Relaxed structures: Ta2GaC

In Ta2GaC, one Ga atom in 8 was replaced by In, Hg or Pb. All runs used one cell of 32 atoms, in which the atoms and the lattice relaxed.

Ta2GaC (P63/mmc), relaxed in N12 (VASP):
{"group": "P6_3/mmc", "cell": {"a": 3.083, "c": 13.482}, "sites": [["C", "2a", 0, 0, 0], ["Ga", "2d", "1/3", "2/3", 0.75], ["Ta", "4f", "1/3", "2/3", 0.0897]]}

Ta2GaC (P63/mmc), relaxed in r2SCAN+SOC (our DFT code):
{"group": "P6_3/mmc", "cell": {"a": 3.106, "c": 13.555}, "sites": [["C", "2a", 0, 0, 0], ["Ga", "2d", "1/3", "2/3", 0.75], ["Ta", "4f", "1/3", "2/3", 0.0908]]}

In substituting for Ga in Ta2GaC (P63/mmc), 1 in 8, relaxed in r2SCAN (our DFT code):
{"group": "P-6m2", "cell": {"a": 6.218, "c": 13.702}, "sites": [["C", "2h", "1/3", "2/3", 0.2537], ["C", "6n", 0.3344, 0.1672, 0.2522], ["Ga", "1f", "2/3", "1/3", 0.5], ["Ga", "3j", 0.0061, 0.503, 0], ["Ga", "3k", 0.1661, 0.3322, 0.5], ["In", "1a", 0, 0, 0], ["Ta", "2g", 0, 0, 0.3422], ["Ta", "2i", "2/3", "1/3", 0.1603], ["Ta", "6n", 0.1681, 0.3363, 0.1637], ["Ta", "6n", 0.5005, 0.001, 0.3426]]}

In substituting for Ga in Ta2GaC (P63/mmc), 1 in 8, relaxed in PBEsol (our DFT code):
{"group": "P-6m2", "cell": {"a": 6.195, "c": 13.622}, "sites": [["C", "2h", "1/3", "2/3", 0.2537], ["C", "6n", 0.3344, 0.1672, 0.2522], ["Ga", "1f", "2/3", "1/3", 0.5], ["Ga", "3j", 0.0053, 0.5026, 0], ["Ga", "3k", 0.166, 0.3321, 0.5], ["In", "1a", 0, 0, 0], ["Ta", "2g", 0, 0, 0.3418], ["Ta", "2i", "2/3", "1/3", 0.1607], ["Ta", "6n", 0.1681, 0.3362, 0.1638], ["Ta", "6n", 0.5005, 0.0009, 0.3424]]}

In substituting for Ga in Ta2GaC (P63/mmc), 1 in 8, relaxed in N12 (VASP):
{"group": "P-6m2", "cell": {"a": 6.175, "c": 13.603}, "sites": [["C", "2h", "1/3", "2/3", 0.2537], ["C", "6n", 0.3343, 0.1672, 0.2523], ["Ga", "1f", "2/3", "1/3", 0.5], ["Ga", "3j", 0.0051, 0.5025, 0], ["Ga", "3k", 0.1662, 0.3324, 0.5], ["In", "1a", 0, 0, 0], ["Ta", "2g", 0, 0, 0.341], ["Ta", "2i", "2/3", "1/3", 0.1618], ["Ta", "6n", 0.1681, 0.3361, 0.1648], ["Ta", "6n", 0.5004, 0.0009, 0.3415]]}

In substituting for Ga in Ta2GaC (P63/mmc), 1 in 8, relaxed in r2SCAN+SOC (our DFT code):
{"group": "P-6m2", "cell": {"a": 6.219, "c": 13.686}, "sites": [["C", "2h", "1/3", "2/3", 0.2537], ["C", "6n", 0.3344, 0.1672, 0.2522], ["Ga", "1f", "2/3", "1/3", 0.5], ["Ga", "3j", 0.0061, 0.503, 0], ["Ga", "3k", 0.1661, 0.3322, 0.5], ["In", "1a", 0, 0, 0], ["Ta", "2g", 0, 0, 0.3421], ["Ta", "2i", "2/3", "1/3", 0.1603], ["Ta", "6n", 0.1682, 0.3363, 0.1638], ["Ta", "6n", 0.5005, 0.001, 0.3426]]}

In substituting for Ga in Ta2GaC (P63/mmc), 1 in 8, relaxed in HSE06 (our DFT code):
{"group": "P-6m2", "cell": {"a": 6.21, "c": 13.711}, "sites": [["C", "2h", "1/3", "2/3", 0.2535], ["C", "6n", 0.3343, 0.1672, 0.2522], ["Ga", "1f", "2/3", "1/3", 0.5], ["Ga", "3j", 0.0051, 0.5026, 0], ["Ga", "3k", 0.1662, 0.3323, 0.5], ["In", "1a", 0, 0, 0], ["Ta", "2g", 0, 0, 0.3414], ["Ta", "2i", "2/3", "1/3", 0.1611], ["Ta", "6n", 0.168, 0.336, 0.1642], ["Ta", "6n", 0.5005, 0.0009, 0.3418]]}

Hg substituting for Ga in Ta2GaC (P63/mmc), 1 in 8, relaxed in r2SCAN (our DFT code):
{"group": "P-6m2", "cell": {"a": 6.234, "c": 13.645}, "sites": [["C", "2h", "1/3", "2/3", 0.2532], ["C", "6n", 0.3347, 0.1674, 0.2521], ["Ga", "1f", "2/3", "1/3", 0.5], ["Ga", "3j", 0.0086, 0.5043, 0], ["Ga", "3k", 0.1655, 0.3311, 0.5], ["Hg", "1a", 0, 0, 0], ["Ta", "2g", 0, 0, 0.3418], ["Ta", "2i", "2/3", "1/3", 0.1607], ["Ta", "6n", 0.1678, 0.3356, 0.1641], ["Ta", "6n", 0.5004, 0.0009, 0.3426]]}

Hg substituting for Ga in Ta2GaC (P63/mmc), 1 in 8, relaxed in PBEsol (our DFT code):
{"group": "P-6m2", "cell": {"a": 6.207, "c": 13.58}, "sites": [["C", "2h", "1/3", "2/3", 0.2533], ["C", "6n", 0.3346, 0.1673, 0.2521], ["Ga", "1f", "2/3", "1/3", 0.5], ["Ga", "3j", 0.0067, 0.5033, 0], ["Ga", "3k", 0.1656, 0.3312, 0.5], ["Hg", "1a", 0, 0, 0], ["Ta", "2g", 0, 0, 0.3415], ["Ta", "2i", "2/3", "1/3", 0.1612], ["Ta", "6n", 0.1678, 0.3355, 0.1642], ["Ta", "6n", 0.5004, 0.0008, 0.3423]]}

Hg substituting for Ga in Ta2GaC (P63/mmc), 1 in 8, relaxed in N12 (VASP):
{"group": "P-6m2", "cell": {"a": 6.18, "c": 13.59}, "sites": [["C", "2h", "1/3", "2/3", 0.2535], ["C", "6n", 0.3345, 0.1673, 0.2524], ["Ga", "1f", "2/3", "1/3", 0.5], ["Ga", "3j", 0.0058, 0.5029, 0], ["Ga", "3k", 0.1658, 0.3315, 0.5], ["Hg", "1a", 0, 0, 0], ["Ta", "2g", 0, 0, 0.3409], ["Ta", "2i", "2/3", "1/3", 0.1625], ["Ta", "6n", 0.1679, 0.3357, 0.1654], ["Ta", "6n", 0.5004, 0.0008, 0.3416]]}

Hg substituting for Ga in Ta2GaC (P63/mmc), 1 in 8, relaxed in r2SCAN+SOC (our DFT code):
{"group": "P-6m2", "cell": {"a": 6.234, "c": 13.624}, "sites": [["C", "2h", "1/3", "2/3", 0.253], ["C", "6n", 0.3347, 0.1674, 0.2519], ["Ga", "1f", "2/3", "1/3", 0.5], ["Ga", "3j", 0.0082, 0.5041, 0], ["Ga", "3k", 0.1655, 0.3309, 0.5], ["Hg", "1a", 0, 0, 0], ["Ta", "2g", 0, 0, 0.3416], ["Ta", "2i", "2/3", "1/3", 0.1607], ["Ta", "6n", 0.1678, 0.3355, 0.1639], ["Ta", "6n", 0.5004, 0.0008, 0.3424]]}

Hg substituting for Ga in Ta2GaC (P63/mmc), 1 in 8, relaxed in HSE06 (our DFT code):
{"group": "P-6m2", "cell": {"a": 6.223, "c": 13.665}, "sites": [["C", "2h", "1/3", "2/3", 0.2531], ["C", "6n", 0.3346, 0.1673, 0.2521], ["Ga", "1f", "2/3", "1/3", 0.5], ["Ga", "3j", 0.0072, 0.5036, 0], ["Ga", "3k", 0.1656, 0.3312, 0.5], ["Hg", "1a", 0, 0, 0], ["Ta", "2g", 0, 0, 0.341], ["Ta", "2i", "2/3", "1/3", 0.1617], ["Ta", "6n", 0.1677, 0.3354, 0.1647], ["Ta", "6n", 0.5004, 0.0008, 0.3418]]}

Pb substituting for Ga in Ta2GaC (P63/mmc), 1 in 8, relaxed in r2SCAN (our DFT code):
{"group": "P-6m2", "cell": {"a": 6.245, "c": 13.662}, "sites": [["C", "2h", "1/3", "2/3", 0.2545], ["C", "6n", 0.3343, 0.1671, 0.2527], ["Ga", "1f", "2/3", "1/3", 0.5], ["Ga", "3j", 0.0051, 0.5025, 0], ["Ga", "3k", 0.1661, 0.3322, 0.5], ["Pb", "1a", 0, 0, 0], ["Ta", "2g", 0, 0, 0.3423], ["Ta", "2i", "2/3", "1/3", 0.1605], ["Ta", "6n", 0.1688, 0.3375, 0.1648], ["Ta", "6n", 0.5007, 0.0015, 0.3426]]}

Pb substituting for Ga in Ta2GaC (P63/mmc), 1 in 8, relaxed in PBEsol (our DFT code):
{"group": "P-6m2", "cell": {"a": 6.217, "c": 13.599}, "sites": [["C", "2h", "1/3", "2/3", 0.2545], ["C", "6n", 0.3343, 0.1671, 0.2526], ["Ga", "1f", "2/3", "1/3", 0.5], ["Ga", "3j", 0.0042, 0.5021, 0], ["Ga", "3k", 0.1661, 0.3322, 0.5], ["Pb", "1a", 0, 0, 0], ["Ta", "2g", 0, 0, 0.342], ["Ta", "2i", "2/3", "1/3", 0.161], ["Ta", "6n", 0.1687, 0.3374, 0.1649], ["Ta", "6n", 0.5007, 0.0014, 0.3424]]}

Pb substituting for Ga in Ta2GaC (P63/mmc), 1 in 8, relaxed in N12 (VASP):
{"group": "P-6m2", "cell": {"a": 6.197, "c": 13.58}, "sites": [["C", "2h", "1/3", "2/3", 0.2545], ["C", "6n", 0.3343, 0.1672, 0.2527], ["Ga", "1f", "2/3", "1/3", 0.5], ["Ga", "3j", 0.0046, 0.5023, 0], ["Ga", "3k", 0.1661, 0.3323, 0.5], ["Pb", "1a", 0, 0, 0], ["Ta", "2g", 0, 0, 0.3411], ["Ta", "2i", "2/3", "1/3", 0.1621], ["Ta", "6n", 0.1687, 0.3374, 0.1658], ["Ta", "6n", 0.5007, 0.0013, 0.3415]]}

Pb substituting for Ga in Ta2GaC (P63/mmc), 1 in 8, relaxed in r2SCAN+SOC (our DFT code):
{"group": "P-6m2", "cell": {"a": 6.25, "c": 13.628}, "sites": [["C", "2h", "1/3", "2/3", 0.2543], ["C", "6n", 0.3342, 0.1671, 0.2525], ["Ga", "1f", "2/3", "1/3", 0.5], ["Ga", "3j", 0.0048, 0.5024, 0], ["Ga", "3k", 0.1661, 0.3322, 0.5], ["Pb", "1a", 0, 0, 0], ["Ta", "2g", 0, 0, 0.3422], ["Ta", "2i", "2/3", "1/3", 0.1606], ["Ta", "6n", 0.1687, 0.3374, 0.1647], ["Ta", "6n", 0.5007, 0.0014, 0.3424]]}

Pb substituting for Ga in Ta2GaC (P63/mmc), 1 in 8, relaxed in HSE06 (our DFT code):
{"group": "P-6m2", "cell": {"a": 6.234, "c": 13.673}, "sites": [["C", "2h", "1/3", "2/3", 0.2541], ["C", "6n", 0.3342, 0.1671, 0.2525], ["Ga", "1f", "2/3", "1/3", 0.5], ["Ga", "3j", 0.0037, 0.5018, 0], ["Ga", "3k", 0.1662, 0.3323, 0.5], ["Pb", "1a", 0, 0, 0], ["Ta", "2g", 0, 0, 0.3415], ["Ta", "2i", "2/3", "1/3", 0.1614], ["Ta", "6n", 0.1685, 0.337, 0.165], ["Ta", "6n", 0.5006, 0.0013, 0.3417]]}
